Relaxed structures: CoPt

In CoPt, one Pt atom in 16 was replaced by Mn, Ga or Sn. All runs used one cell of 32 atoms, in which the atoms and the lattice relaxed.

CoPt (P4/mmm), spin-polarized, relaxed in r2SCAN+rVV10:
{"group": "P4/mmm", "cell": {"a": 2.666, "c": 3.712}, "sites": [["Co", "1a", 0, 0, 0], ["Pt", "1d", 0.5, 0.5, 0.5]]}

Mn substituting for Pt in CoPt (P4/mmm), 1 in 16, spin-polarized, relaxed in r2SCAN:
{"group": "I4/mmm", "cell": {"a": 7.551, "c": 14.938}, "sites": [["Co", "16n", 0, 0.2467, 0.1257], ["Co", "16n", 0, 0.2483, 0.3757], ["Mn", "2b", 0, 0, 0.5], ["Pt", "2a", 0, 0, 0], ["Pt", "4c", 0, 0.5, 0], ["Pt", "4d", 0, 0.5, 0.25], ["Pt", "4e", 0, 0, 0.2539], ["Pt", "8f", 0.25, 0.25, 0.25], ["Pt", "8h", 0.2486, 0.2486, 0.5]]}

Mn substituting for Pt in CoPt (P4/mmm), 1 in 16, spin-polarized, relaxed in PBEsol:
{"group": "I4/mmm", "cell": {"a": 7.504, "c": 14.626}, "sites": [["Co", "16n", 0, 0.2472, 0.3755], ["Co", "16n", 0, 0.2492, 0.1249], ["Mn", "2b", 0, 0, 0.5], ["Pt", "2a", 0, 0, 0], ["Pt", "4c", 0, 0.5, 0], ["Pt", "4d", 0, 0.5, 0.25], ["Pt", "4e", 0, 0, 0.2507], ["Pt", "8f", 0.25, 0.25, 0.25], ["Pt", "8h", 0.2465, 0.2465, 0.5]]}

Mn substituting for Pt in CoPt (P4/mmm), 1 in 16, spin-polarized, relaxed in r2SCAN+rVV10:
{"group": "I4/mmm", "cell": {"a": 7.526, "c": 14.863}, "sites": [["Co", "16n", 0, 0.2472, 0.1256], ["Co", "16n", 0, 0.2483, 0.3756], ["Mn", "2b", 0, 0, 0.5], ["Pt", "2a", 0, 0, 0], ["Pt", "4c", 0, 0.5, 0], ["Pt", "4d", 0, 0.5, 0.25], ["Pt", "4e", 0, 0, 0.2534], ["Pt", "8f", 0.25, 0.25, 0.25], ["Pt", "8h", 0.2484, 0.2484, 0.5]]}

Ga substituting for Pt in CoPt (P4/mmm), 1 in 16, spin-polarized, relaxed in r2SCAN:
{"group": "I4/mmm", "cell": {"a": 7.538, "c": 15.042}, "sites": [["Co", "16n", 0, 0.2502, 0.373], ["Co", "16n", 0, 0.2512, 0.124], ["Ga", "2b", 0, 0, 0.5], ["Pt", "2a", 0, 0, 0], ["Pt", "4c", 0, 0.5, 0], ["Pt", "4d", 0, 0.5, 0.25], ["Pt", "4e", 0, 0, 0.2471], ["Pt", "8f", 0.25, 0.25, 0.25], ["Pt", "8h", 0.2447, 0.2447, 0.5]]}

Ga substituting for Pt in CoPt (P4/mmm), 1 in 16, spin-polarized, relaxed in PBEsol:
{"group": "I4/mmm", "cell": {"a": 7.493, "c": 14.692}, "sites": [["Co", "16n", 0, 0.2496, 0.1249], ["Co", "16n", 0, 0.2505, 0.3745], ["Ga", "2b", 0, 0, 0.5], ["Pt", "2a", 0, 0, 0], ["Pt", "4c", 0, 0.5, 0], ["Pt", "4d", 0, 0.5, 0.25], ["Pt", "4e", 0, 0, 0.2506], ["Pt", "8f", 0.25, 0.25, 0.25], ["Pt", "8h", 0.2468, 0.2468, 0.5]]}

Ga substituting for Pt in CoPt (P4/mmm), 1 in 16, spin-polarized, relaxed in r2SCAN+rVV10:
{"group": "I4/mmm", "cell": {"a": 7.511, "c": 14.964}, "sites": [["Co", "16n", 0, 0.2505, 0.3734], ["Co", "16n", 0, 0.2507, 0.1242], ["Ga", "2b", 0, 0, 0.5], ["Pt", "2a", 0, 0, 0], ["Pt", "4c", 0, 0.5, 0], ["Pt", "4d", 0, 0.5, 0.25], ["Pt", "4e", 0, 0, 0.248], ["Pt", "8f", 0.25, 0.25, 0.25], ["Pt", "8h", 0.2452, 0.2452, 0.5]]}

Sn substituting for Pt in CoPt (P4/mmm), 1 in 16, spin-polarized, relaxed in r2SCAN:
{"group": "I4/mmm", "cell": {"a": 7.595, "c": 14.993}, "sites": [["Co", "16n", 0, 0.2494, 0.1256], ["Co", "16n", 0, 0.2612, 0.3728], ["Pt", "2a", 0, 0, 0], ["Pt", "4c", 0, 0.5, 0], ["Pt", "4d", 0, 0.5, 0.25], ["Pt", "4e", 0, 0, 0.2538], ["Pt", "8f", 0.25, 0.25, 0.25], ["Pt", "8h", 0.2483, 0.2483, 0], ["Sn", "2b", 0, 0, 0.5]]}

Sn substituting for Pt in CoPt (P4/mmm), 1 in 16, spin-polarized, relaxed in PBEsol:
{"group": "I4/mmm", "cell": {"a": 7.534, "c": 14.72}, "sites": [["Co", "16n", 0, 0.2499, 0.1255], ["Co", "16n", 0, 0.2575, 0.3731], ["Pt", "2a", 0, 0, 0], ["Pt", "4c", 0, 0.5, 0], ["Pt", "4d", 0, 0.5, 0.25], ["Pt", "4e", 0, 0, 0.252], ["Pt", "8f", 0.25, 0.25, 0.25], ["Pt", "8h", 0.2484, 0.2484, 0], ["Sn", "2b", 0, 0, 0.5]]}

Sn substituting for Pt in CoPt (P4/mmm), 1 in 16, spin-polarized, relaxed in r2SCAN+rVV10:
{"group": "I4/mmm", "cell": {"a": 7.564, "c": 14.929}, "sites": [["Co", "16n", 0, 0.2493, 0.1255], ["Co", "16n", 0, 0.2604, 0.3728], ["Pt", "2a", 0, 0, 0], ["Pt", "4c", 0, 0.5, 0], ["Pt", "4d", 0, 0.5, 0.25], ["Pt", "4e", 0, 0, 0.2534], ["Pt", "8f", 0.25, 0.25, 0.25], ["Pt", "8h", 0.2484, 0.2484, 0], ["Sn", "2b", 0, 0, 0.5]]}
